Relaxed structures: In3Al2As5

One point defect at a time was put into In3Al2As5: In-on-Al antisite; As vacancy (site 2 of 3). The perfect cell has 30 atoms. Its lattice was held, and the atoms relaxed.

A neutral In-on-Al antisite in In3Al2As5 (C2/m), 30-atom cell, relaxed in r2SCAN:
30
Lattice="6.5067 -5.8197 -0.0463 6.5067 5.8197 -0.0463 -4.7916 0 8.3761" pbc="T T T"
As 6.513 -1.94 -0.036
As 6.513 1.94 -0.036
In 4.738 -3.907 0.865
In 4.69 0 0.858
In 4.738 3.907 0.865
As 2.849 -2.036 1.675
As 9.288 0 1.717
As 2.849 2.036 1.675
Al 7.617 -1.935 2.414
Al 7.617 1.935 2.414
In 1.111 0 2.462
As 6.08 0 3.294
As 6.026 -3.78 3.392
As 6.026 3.78 3.392
In 4.071 -1.909 4.149
In 4.071 1.909 4.149
In -2.401 0 4.216
As 2.12 -3.88 4.949
As 2.12 3.88 4.949
As 2.194 0 5.088
Al 7.071 0 5.74
Al 0.601 -1.951 5.895
Al 0.601 1.951 5.895
As 5.437 -1.941 6.549
As 5.437 1.941 6.549
As -1.049 0 6.601
In 3.533 -3.867 7.387
In 3.533 3.867 7.387
In 3.566 0 7.483
As 8.162 0 8.13

A neutral In-on-Al antisite in In3Al2As5 (C2/m), 30-atom cell, relaxed in PBEsol:
30
Lattice="6.4631 -5.7914 -0.0617 6.4631 5.7914 -0.0617 -4.7794 0 8.3653" pbc="T T T"
As 6.471 -1.933 -0.05
As 6.471 1.933 -0.05
In 4.7 -3.894 0.869
In 4.641 0 0.857
In 4.7 3.894 0.869
As 2.81 -2.026 1.657
As 9.218 0 1.69
As 2.81 2.026 1.657
Al 7.558 -1.928 2.371
In 1.086 0 2.439
Al 7.558 1.928 2.371
As 6.031 0 3.271
As 5.985 -3.755 3.392
As 5.985 3.755 3.392
In 4.025 -1.893 4.129
In 4.025 1.893 4.129
In -2.387 0 4.214
As 2.087 -3.864 4.911
As 2.087 3.864 4.911
As 2.152 0 5.067
Al 6.998 0 5.705
Al 0.594 -1.946 5.899
Al 0.594 1.946 5.899
As 5.399 -1.929 6.524
As 5.399 1.929 6.524
As -1.037 0 6.594
In 3.502 -3.852 7.339
In 3.502 3.852 7.339
In 3.539 0 7.449
As 8.088 0 8.078

A neutral As vacancy (site 2 of 3) in In3Al2As5 (C2/m), 30-atom cell, relaxed in r2SCAN:
29
Lattice="6.5067 -5.8197 -0.0463 6.5067 5.8197 -0.0463 -4.7916 0 8.3761" pbc="T T T"
As 6.551 -1.966 0.032
As 6.551 1.966 0.032
As -0.018 0 0.098
In 4.773 0 0.666
In 4.686 -3.864 0.864
In 4.686 3.864 0.864
As 2.911 -1.824 1.728
As 9.127 0 1.744
As 2.911 1.824 1.728
Al 7.804 -2.159 2.326
Al 7.804 2.159 2.326
Al 1.123 0 2.557
As 6.064 -3.826 3.314
As 6.064 3.826 3.314
In 10.6 0 4.04
In 3.98 -2.065 4.222
In 3.98 2.065 4.222
As 2.021 -3.937 4.921
As 2.021 3.937 4.921
As 2.142 0 4.97
Al 0.555 -1.955 5.791
Al 0.555 1.955 5.791
Al 7.188 0 6.082
As 5.427 -1.891 6.505
As -1.07 0 6.541
As 5.427 1.891 6.505
In 3.519 -3.912 7.398
In 3.509 0 7.436
In 3.519 3.912 7.398

A neutral As vacancy (site 2 of 3) in In3Al2As5 (C2/m), 30-atom cell, relaxed in PBEsol:
29
Lattice="6.4631 -5.7914 -0.0617 6.4631 5.7914 -0.0617 -4.7794 0 8.3653" pbc="T T T"
As 6.502 -1.982 -0.029
As 6.502 1.982 -0.029
As -0.017 0 0.114
In 4.765 0 0.691
In 4.624 -3.858 0.875
In 4.624 3.858 0.875
As 2.876 -1.802 1.707
As 9.029 0 1.708
As 2.876 1.802 1.707
Al 7.722 -2.148 2.291
Al 7.722 2.148 2.291
Al 1.092 0 2.532
As 6.018 -3.807 3.316
As 6.018 3.807 3.316
In 10.517 0 4.005
In 3.95 -2.04 4.195
In 3.95 2.04 4.195
As 1.992 -3.925 4.884
As 2.108 0 4.937
As 1.992 3.925 4.884
Al 0.574 -1.955 5.838
Al 0.574 1.955 5.838
Al 7.123 0 6.041
As 5.383 -1.88 6.484
As -1.051 0 6.524
As 5.383 1.88 6.484
In 3.499 -3.909 7.344
In 3.499 3.909 7.344
In 3.474 0 7.396
